Relaxed structures: TaMnCoAl

A uniaxial stress strained TaMnCoAl along [110]. Positive strain is tensile. The atoms and the rest of the lattice relaxed, so that the only stress is the imposed one.

TaMnCoAl (F-43m), -0.75% uniaxial strain along [110], relaxed in PBE (GPAW):
{"group": "Imm2", "cell": {"a": 4.175, "b": 4.214, "c": 5.962}, "sites": [["Al", "2a", 0, 0, 0.4999], ["Co", "2b", 0, 0.5, 0.7503], ["Mn", "2b", 0, 0.5, 0.2499], ["Ta", "2a", 0, 0, 0.9999]]}

TaMnCoAl (F-43m), +0.75% uniaxial strain along [110], relaxed in PBE (GPAW):
{"group": "Imm2", "cell": {"a": 4.199, "b": 4.238, "c": 5.938}, "sites": [["Al", "2a", 0, 0, 0.4999], ["Co", "2b", 0, 0.5, 0.7503], ["Mn", "2b", 0, 0.5, 0.2499], ["Ta", "2a", 0, 0, 0.9999]]}

TaMnCoAl (F-43m), +1.5% uniaxial strain along [110], relaxed in PBE (GPAW):
{"group": "Imm2", "cell": {"a": 4.192, "b": 4.27, "c": 5.927}, "sites": [["Al", "2a", 0, 0, 0.5002], ["Co", "2b", 0, 0.5, 0.2494], ["Mn", "2b", 0, 0.5, 0.7503], ["Ta", "2a", 0, 0, 0.0001]]}

TaMnCoAl (F-43m), +1.5% uniaxial strain along [110], other dimensions held, relaxed in PBE (GPAW):
{"group": "Imm2", "cell": {"a": 4.207, "b": 4.27, "c": 5.949}, "sites": [["Al", "2a", 0, 0, 0.4999], ["Co", "2b", 0, 0.5, 0.7504], ["Mn", "2b", 0, 0.5, 0.2498], ["Ta", "2a", 0, 0, 0.9999]]}
